Relaxed structures: BaSrTa2O6

In BaSrTa2O6, every Ba atom was replaced by Ca, Sn or Pb. Each began in the structure of BaSrTa2O6, and the atoms and the lattice relaxed within its symmetry.

BaSrTa2O6 (P4/mmm), relaxed in TPSS (VASP):
{"group": "P4/mmm", "cell": {"a": 4.079, "c": 8.154}, "sites": [["Ba", "1d", 0.5, 0.5, 0.5], ["O", "1a", 0, 0, 0], ["O", "1b", 0, 0, 0.5], ["O", "4i", 0, 0.5, 0.244], ["Sr", "1c", 0.5, 0.5, 0], ["Ta", "2g", 0, 0, 0.2475]]}

CaSrTa2O6 (P4/mmm), unstable to distortion according to a learned potential, relaxed in r2SCAN (our DFT code):
{"group": "P4/mmm", "cell": {"a": 4.012, "c": 8.023}, "sites": [["Ca", "1d", 0.5, 0.5, 0.5], ["O", "1a", 0, 0, 0], ["O", "1b", 0, 0, 0.5], ["O", "4i", 0, 0.5, 0.2537], ["Sr", "1c", 0.5, 0.5, 0], ["Ta", "2g", 0, 0, 0.2525]]}

CaSrTa2O6 (P4/mmm), unstable to distortion according to a learned potential, relaxed in PBEsol (our DFT code):
{"group": "P4/mmm", "cell": {"a": 4.001, "c": 7.999}, "sites": [["Ca", "1d", 0.5, 0.5, 0.5], ["O", "1a", 0, 0, 0], ["O", "1b", 0, 0, 0.5], ["O", "4i", 0, 0.5, 0.2532], ["Sr", "1c", 0.5, 0.5, 0], ["Ta", "2g", 0, 0, 0.2522]]}

CaSrTa2O6 (P4/mmm), unstable to distortion according to a learned potential, relaxed in PBE (CP2K):
{"group": "P4/mmm", "cell": {"a": 4.026, "c": 8.051}, "sites": [["Ca", "1d", 0.5, 0.5, 0.5], ["O", "1a", 0, 0, 0], ["O", "1b", 0, 0, 0.5], ["O", "4i", 0, 0.5, 0.2539], ["Sr", "1c", 0.5, 0.5, 0], ["Ta", "2g", 0, 0, 0.2527]]}

SnSrTa2O6 (P4/mmm), unstable to distortion according to a learned potential, relaxed in PBEsol (our DFT code):
{"group": "P4/mmm", "cell": {"a": 4.016, "c": 8.07}, "sites": [["O", "1a", 0, 0, 0], ["O", "1b", 0, 0, 0.5], ["O", "4i", 0, 0.5, 0.2394], ["Sn", "1d", 0.5, 0.5, 0.5], ["Sr", "1c", 0.5, 0.5, 0], ["Ta", "2g", 0, 0, 0.2482]]}

SnSrTa2O6 (P4/mmm), unstable to distortion according to a learned potential, relaxed in PBE (CP2K):
{"group": "P4/mmm", "cell": {"a": 4.044, "c": 8.134}, "sites": [["O", "1a", 0, 0, 0], ["O", "1b", 0, 0, 0.5], ["O", "4i", 0, 0.5, 0.2396], ["Sn", "1d", 0.5, 0.5, 0.5], ["Sr", "1c", 0.5, 0.5, 0], ["Ta", "2g", 0, 0, 0.2482]]}

PbSrTa2O6 (P4/mmm), relaxed in PBEsol (our DFT code):
{"group": "P4/mmm", "cell": {"a": 4.023, "c": 8.08}, "sites": [["O", "1a", 0, 0, 0], ["O", "1b", 0, 0, 0.5], ["O", "4i", 0, 0.5, 0.2401], ["Pb", "1d", 0.5, 0.5, 0.5], ["Sr", "1c", 0.5, 0.5, 0], ["Ta", "2g", 0, 0, 0.2475]]}

PbSrTa2O6 (P4/mmm), relaxed in PBE (VASP):
{"group": "P4/mmm", "cell": {"a": 4.067, "c": 8.168}, "sites": [["O", "1a", 0, 0, 0], ["O", "1b", 0, 0, 0.5], ["O", "4i", 0, 0.5, 0.241], ["Pb", "1d", 0.5, 0.5, 0.5], ["Sr", "1c", 0.5, 0.5, 0], ["Ta", "2g", 0, 0, 0.2479]]}

PbSrTa2O6 (P4/mmm), relaxed in TPSS (VASP):
{"group": "P4/mmm", "cell": {"a": 4.056, "c": 8.146}, "sites": [["O", "1a", 0, 0, 0], ["O", "1b", 0, 0, 0.5], ["O", "4i", 0, 0.5, 0.2405], ["Pb", "1d", 0.5, 0.5, 0.5], ["Sr", "1c", 0.5, 0.5, 0], ["Ta", "2g", 0, 0, 0.2479]]}

PbSrTa2O6 (P4/mmm), held on the lattice of BaSrTa2O6, relaxed in r2SCAN (our DFT code):
{"group": "P4/mmm", "cell": {"a": 4.062, "c": 8.12}, "sites": [["O", "1a", 0, 0, 0], ["O", "1b", 0, 0, 0.5], ["O", "4i", 0, 0.5, 0.2404], ["Pb", "1d", 0.5, 0.5, 0.5], ["Sr", "1c", 0.5, 0.5, 0], ["Ta", "2g", 0, 0, 0.2474]]}

PbSrTa2O6 (P4/mmm), held on the lattice of BaSrTa2O6, relaxed in PBEsol (our DFT code):
{"group": "P4/mmm", "cell": {"a": 4.044, "c": 8.084}, "sites": [["O", "1a", 0, 0, 0], ["O", "1b", 0, 0, 0.5], ["O", "4i", 0, 0.5, 0.2402], ["Pb", "1d", 0.5, 0.5, 0.5], ["Sr", "1c", 0.5, 0.5, 0], ["Ta", "2g", 0, 0, 0.2475]]}

PbSrTa2O6 (P4/mmm), held on the lattice of BaSrTa2O6, relaxed in PBE (CP2K):
{"group": "P4/mmm", "cell": {"a": 4.081, "c": 8.158}, "sites": [["O", "1a", 0, 0, 0], ["O", "1b", 0, 0, 0.5], ["O", "4i", 0, 0.5, 0.2405], ["Pb", "1d", 0.5, 0.5, 0.5], ["Sr", "1c", 0.5, 0.5, 0], ["Ta", "2g", 0, 0, 0.2472]]}
